Relaxed structures: SrCuInS3

In SrCuInS3, one S atom in 18 (6-fold site) was replaced by N, As or Te. All runs used one cell of 36 atoms, in which the atoms and the lattice relaxed.

SrCuInS3 (Cmcm), relaxed in SG4 (VASP):
{"group": "Cmcm", "cell": {"a": 3.851, "b": 12.507, "c": 9.977}, "sites": [["Cu", "4c", 0, 0.4662, 0.75], ["In", "4a", 0, 0, 0], ["S", "4c", 0, 0.0725, 0.75], ["S", "8f", 0, 0.3632, 0.5554], ["Sr", "4c", 0, 0.2502, 0.25]]}

SrCuInS3 (Cmcm), relaxed in r2SCAN+D4 (our DFT code):
{"group": "Cmcm", "cell": {"a": 3.872, "b": 12.656, "c": 10.062}, "sites": [["Cu", "4c", 0, 0.4658, 0.75], ["In", "4a", 0, 0, 0], ["S", "4c", 0, 0.0724, 0.75], ["S", "8f", 0, 0.365, 0.5566], ["Sr", "4c", 0, 0.2514, 0.25]]}

N substituting for S (6-fold site) in SrCuInS3 (Cmcm), 1 in 18, spin-polarized, relaxed in r2SCAN (our DFT code):
36
Lattice="5.7791 6.3642 0.0578 -5.7791 6.3642 0.0578 0 0.0927 10.0233" pbc="T T T"
In 1.927 6.242 0.318
S -3.852 8.13 0.597
S -0.059 8.136 0.707
S 3.912 8.136 0.707
Sr 0.105 3.375 2.467
N 1.927 5.419 2.476
Cu 0.245 6.667 2.509
Cu 3.609 6.667 2.509
Cu -3.852 6.841 2.54
Sr -2.03 9.739 2.525
S -1.895 5.511 2.569
Sr 1.927 9.615 2.56
S -0.03 11.875 2.627
S 0.058 8.047 4.479
S 3.796 8.047 4.479
S -3.852 8.152 4.468
In 1.927 6.113 4.626
In -0.014 0.084 4.988
In -1.911 6.448 5.046
S -3.852 4.734 5.642
S -0.004 4.658 5.633
S 3.858 4.658 5.633
S -0.013 0.998 7.504
Cu 0.075 6.048 7.473
Cu 3.778 6.048 7.473
Sr -1.966 3.201 7.635
Sr 1.927 3.265 7.609
Cu -3.852 6.035 7.563
S -1.913 7.362 7.562
Sr 0.04 9.565 7.693
S 1.927 7.289 7.885
S -0.043 4.75 9.492
S 3.897 4.75 9.492
S -3.852 4.792 9.539
In -0.019 0.148 10.02
In -1.906 6.513 10.078

N substituting for S (6-fold site) in SrCuInS3 (Cmcm), 1 in 18, spin-polarized, relaxed in PBEsol (our DFT code) (doubtful):
36
Lattice="5.7403 6.2326 0.0395 -5.7403 6.2326 0.0395 0 0.0627 9.9451" pbc="T T T"
In -0.017 0.064 0
In -1.896 6.296 0.04
In 1.914 6.107 0.307
S -3.826 8.008 0.566
S -0.056 8.008 0.681
S 3.884 8.008 0.681
Sr 0.107 3.306 2.463
N 1.914 5.283 2.463
S -1.883 5.407 2.525
Cu 0.255 6.532 2.462
Cu 3.573 6.532 2.462
Cu -3.826 6.709 2.494
Sr 1.914 9.413 2.517
Sr -2.019 9.538 2.502
S -0.029 11.64 2.564
S 0.061 7.908 4.436
S 3.767 7.908 4.436
S -3.826 8.005 4.431
In 1.914 5.993 4.605
In -0.015 0.071 4.946
In -1.897 6.304 4.985
S -0.014 4.51 5.558
S 3.842 4.51 5.558
S -3.826 4.587 5.561
S -0.005 0.949 7.446
Cu 0.042 5.868 7.41
Cu 3.786 5.868 7.41
Sr -1.958 3.105 7.537
Sr 1.914 3.192 7.524
Cu -3.826 5.864 7.486
S -1.908 7.182 7.485
Sr 0.045 9.338 7.577
S 1.914 7.077 7.795
S -3.826 4.634 9.449
S -0.052 4.59 9.402
S 3.88 4.59 9.402

N substituting for S (6-fold site) in SrCuInS3 (Cmcm), 1 in 18, spin-polarized, relaxed in r2SCAN+D4 (our DFT code):
36
Lattice="5.7643 6.3263 0.0458 -5.7643 6.3263 0.0458 0 0.0739 9.9631" pbc="T T T"
In 1.922 6.203 0.299
S -3.842 8.092 0.578
S -0.052 8.094 0.686
S 3.896 8.094 0.686
Sr 0.106 3.351 2.456
N 1.922 5.39 2.453
S -1.89 5.475 2.541
Cu 0.242 6.631 2.493
Cu 3.602 6.631 2.493
Cu -3.842 6.801 2.515
Sr 1.922 9.555 2.538
Sr -2.026 9.677 2.502
S -0.031 11.801 2.587
S -3.842 8.109 4.442
S 0.055 8.01 4.455
S 3.788 8.01 4.455
In 1.922 6.079 4.607
In -0.013 0.075 4.961
In -1.907 6.402 5.007
S -0.008 4.605 5.573
S 3.852 4.605 5.573
S -3.842 4.682 5.584
Cu 0.064 5.986 7.417
Cu 3.78 5.986 7.417
S -0.01 0.981 7.46
Sr 1.922 3.234 7.545
Cu -3.842 5.978 7.507
S -1.91 7.307 7.506
Sr -1.964 3.165 7.564
Sr 0.043 9.491 7.61
S 1.922 7.223 7.802
S -0.044 4.691 9.426
S 3.888 4.691 9.426
S -3.842 4.732 9.474
In -0.019 0.128 9.96
In -1.902 6.455 10.006

As substituting for S (6-fold site) in SrCuInS3 (Cmcm), 1 in 18, spin-polarized, relaxed in r2SCAN (our DFT code):
{"group": "Amm2", "cell": {"a": 10.106, "b": 11.67, "c": 12.867}, "sites": [["As", "2a", 0, 0, 0.262], ["Cu", "2a", 0, 0, 0.8631], ["Cu", "2b", 0.5, 0, 0.8003], ["Cu", "4d", 0, 0.1711, 0.3675], ["Cu", "4e", 0.5, 0.166, 0.3023], ["In", "4c", 0.2483, 0, 0.3345], ["In", "8f", 0.2525, 0.1667, 0.8322], ["S", "2b", 0.5, 0, 0.407], ["S", "4c", 0.1924, 0, 0.9639], ["S", "4c", 0.308, 0, 0.6992], ["S", "4d", 0, 0.1668, 0.76], ["S", "4e", 0.5, 0.1659, 0.9071], ["S", "8f", 0.1936, 0.1708, 0.4697], ["S", "8f", 0.3103, 0.1687, 0.2002], ["Sr", "2a", 0, 0, 0.5814], ["Sr", "2b", 0.5, 0, 0.0839], ["Sr", "4d", 0, 0.1675, 0.0803], ["Sr", "4e", 0.5, 0.1671, 0.5822]]}

As substituting for S (6-fold site) in SrCuInS3 (Cmcm), 1 in 18, spin-polarized, relaxed in PBEsol (our DFT code) (doubtful):
{"group": "Amm2", "cell": {"a": 10.023, "b": 11.572, "c": 12.639}, "sites": [["As", "2a", 0, 0, 0.2626], ["Cu", "2a", 0, 0, 0.8637], ["Cu", "2b", 0.5, 0, 0.7999], ["Cu", "4d", 0, 0.1723, 0.3689], ["Cu", "4e", 0.5, 0.1663, 0.3019], ["In", "4c", 0.249, 0, 0.335], ["In", "8f", 0.2521, 0.1668, 0.8319], ["S", "2b", 0.5, 0, 0.407], ["S", "4c", 0.193, 0, 0.9664], ["S", "4c", 0.3075, 0, 0.6964], ["S", "4d", 0, 0.166, 0.7603], ["S", "4e", 0.5, 0.1659, 0.9067], ["S", "8f", 0.1946, 0.1709, 0.4723], ["S", "8f", 0.3097, 0.1683, 0.1975], ["Sr", "2a", 0, 0, 0.5791], ["Sr", "2b", 0.5, 0, 0.0845], ["Sr", "4d", 0, 0.1675, 0.0799], ["Sr", "4e", 0.5, 0.1672, 0.5829]]}

As substituting for S (6-fold site) in SrCuInS3 (Cmcm), 1 in 18, spin-polarized, relaxed in r2SCAN+D4 (our DFT code):
{"group": "Amm2", "cell": {"a": 10.047, "b": 11.634, "c": 12.799}, "sites": [["As", "2a", 0, 0, 0.2617], ["Cu", "2a", 0, 0, 0.8632], ["Cu", "2b", 0.5, 0, 0.8001], ["Cu", "4d", 0, 0.1709, 0.368], ["Cu", "4e", 0.5, 0.1661, 0.302], ["In", "4c", 0.2485, 0, 0.3346], ["In", "8f", 0.2524, 0.1667, 0.8322], ["S", "2b", 0.5, 0, 0.407], ["S", "4c", 0.1929, 0, 0.965], ["S", "4c", 0.3073, 0, 0.6982], ["S", "4d", 0, 0.1669, 0.76], ["S", "4e", 0.5, 0.1659, 0.9071], ["S", "8f", 0.1944, 0.1706, 0.4706], ["S", "8f", 0.3096, 0.1687, 0.1992], ["Sr", "2a", 0, 0, 0.5814], ["Sr", "2b", 0.5, 0, 0.084], ["Sr", "4d", 0, 0.1674, 0.0802], ["Sr", "4e", 0.5, 0.1671, 0.5823]]}

Te substituting for S (6-fold site) in SrCuInS3 (Cmcm), 1 in 18, relaxed in r2SCAN (our DFT code):
{"group": "Amm2", "cell": {"a": 10.224, "b": 11.73, "c": 12.868}, "sites": [["Cu", "2a", 0, 0, 0.8634], ["Cu", "2b", 0.5, 0, 0.8005], ["Cu", "4d", 0, 0.1823, 0.372], ["Cu", "4e", 0.5, 0.1667, 0.3032], ["In", "4c", 0.2618, 0, 0.3392], ["In", "8f", 0.2511, 0.1661, 0.831], ["S", "2b", 0.5, 0, 0.4136], ["S", "4c", 0.1914, 0, 0.9621], ["S", "4c", 0.3101, 0, 0.6993], ["S", "4d", 0, 0.1641, 0.757], ["S", "4e", 0.5, 0.1661, 0.9067], ["S", "8f", 0.1942, 0.1691, 0.4677], ["S", "8f", 0.3122, 0.167, 0.2023], ["Sr", "2a", 0, 0, 0.5809], ["Sr", "2b", 0.5, 0, 0.0816], ["Sr", "4d", 0, 0.1728, 0.0735], ["Sr", "4e", 0.5, 0.1693, 0.5855], ["Te", "2a", 0, 0, 0.2589]]}

Te substituting for S (6-fold site) in SrCuInS3 (Cmcm), 1 in 18, relaxed in PBEsol (our DFT code):
{"group": "Amm2", "cell": {"a": 10.133, "b": 11.639, "c": 12.645}, "sites": [["Cu", "2a", 0, 0, 0.8639], ["Cu", "2b", 0.5, 0, 0.7997], ["Cu", "4d", 0, 0.1826, 0.3728], ["Cu", "4e", 0.5, 0.1655, 0.303], ["In", "4c", 0.2624, 0, 0.3394], ["In", "8f", 0.2507, 0.1662, 0.8309], ["S", "2b", 0.5, 0, 0.4146], ["S", "4c", 0.1919, 0, 0.9645], ["S", "4c", 0.3093, 0, 0.6967], ["S", "4d", 0, 0.1638, 0.7569], ["S", "4e", 0.5, 0.1665, 0.9058], ["S", "8f", 0.1949, 0.1691, 0.4701], ["S", "8f", 0.3114, 0.1664, 0.1997], ["Sr", "2a", 0, 0, 0.5795], ["Sr", "2b", 0.5, 0, 0.0815], ["Sr", "4d", 0, 0.1726, 0.0734], ["Sr", "4e", 0.5, 0.1697, 0.5865], ["Te", "2a", 0, 0, 0.2596]]}

Te substituting for S (6-fold site) in SrCuInS3 (Cmcm), 1 in 18, relaxed in SG4 (VASP):
{"group": "Amm2", "cell": {"a": 10.063, "b": 11.63, "c": 12.663}, "sites": [["Cu", "2a", 0, 0, 0.8631], ["Cu", "2b", 0.5, 0, 0.8004], ["Cu", "4d", 0, 0.1834, 0.372], ["Cu", "4e", 0.5, 0.1643, 0.3037], ["In", "4c", 0.2627, 0, 0.3397], ["In", "8f", 0.2506, 0.1662, 0.8308], ["S", "2b", 0.5, 0, 0.4161], ["S", "4c", 0.1931, 0, 0.9649], ["S", "4c", 0.3078, 0, 0.6964], ["S", "4d", 0, 0.1636, 0.7559], ["S", "4e", 0.5, 0.1668, 0.9059], ["S", "8f", 0.1962, 0.1693, 0.4704], ["S", "8f", 0.31, 0.1662, 0.1995], ["Sr", "2a", 0, 0, 0.5777], ["Sr", "2b", 0.5, 0, 0.0817], ["Sr", "4d", 0, 0.1721, 0.0731], ["Sr", "4e", 0.5, 0.1699, 0.5877], ["Te", "2a", 0, 0, 0.2598]]}

Te substituting for S (6-fold site) in SrCuInS3 (Cmcm), 1 in 18, relaxed in r2SCAN+D4 (our DFT code):
{"group": "Amm2", "cell": {"a": 10.162, "b": 11.695, "c": 12.797}, "sites": [["Cu", "2a", 0, 0, 0.8638], ["Cu", "2b", 0.5, 0, 0.8001], ["Cu", "4d", 0, 0.1823, 0.3723], ["Cu", "4e", 0.5, 0.1663, 0.303], ["In", "4c", 0.2619, 0, 0.3393], ["In", "8f", 0.251, 0.1661, 0.831], ["S", "2b", 0.5, 0, 0.4139], ["S", "4c", 0.1921, 0, 0.9633], ["S", "4c", 0.3092, 0, 0.6982], ["S", "4d", 0, 0.164, 0.7569], ["S", "4e", 0.5, 0.1662, 0.9065], ["S", "8f", 0.195, 0.169, 0.4687], ["S", "8f", 0.3114, 0.1668, 0.2011], ["Sr", "2a", 0, 0, 0.5805], ["Sr", "2b", 0.5, 0, 0.0816], ["Sr", "4d", 0, 0.1728, 0.0737], ["Sr", "4e", 0.5, 0.1695, 0.5856], ["Te", "2a", 0, 0, 0.259]]}

Te substituting for S (6-fold site) in SrCuInS3 (Cmcm), 1 in 18, relaxed in HSE06 (our DFT code):
{"group": "Amm2", "cell": {"a": 10.193, "b": 11.73, "c": 12.913}, "sites": [["Cu", "2a", 0, 0, 0.8598], ["Cu", "2b", 0.5, 0, 0.8036], ["Cu", "4d", 0, 0.1813, 0.3693], ["Cu", "4e", 0.5, 0.167, 0.3063], ["In", "4c", 0.2613, 0, 0.3393], ["In", "8f", 0.2513, 0.166, 0.8311], ["S", "2b", 0.5, 0, 0.4158], ["S", "4c", 0.1925, 0, 0.9614], ["S", "4c", 0.3089, 0, 0.7], ["S", "4d", 0, 0.1647, 0.7542], ["S", "4e", 0.5, 0.166, 0.9097], ["S", "8f", 0.1953, 0.169, 0.4669], ["S", "8f", 0.3111, 0.1671, 0.2032], ["Sr", "2a", 0, 0, 0.5803], ["Sr", "2b", 0.5, 0, 0.0832], ["Sr", "4d", 0, 0.1731, 0.0716], ["Sr", "4e", 0.5, 0.1694, 0.5868], ["Te", "2a", 0, 0, 0.2557]]}
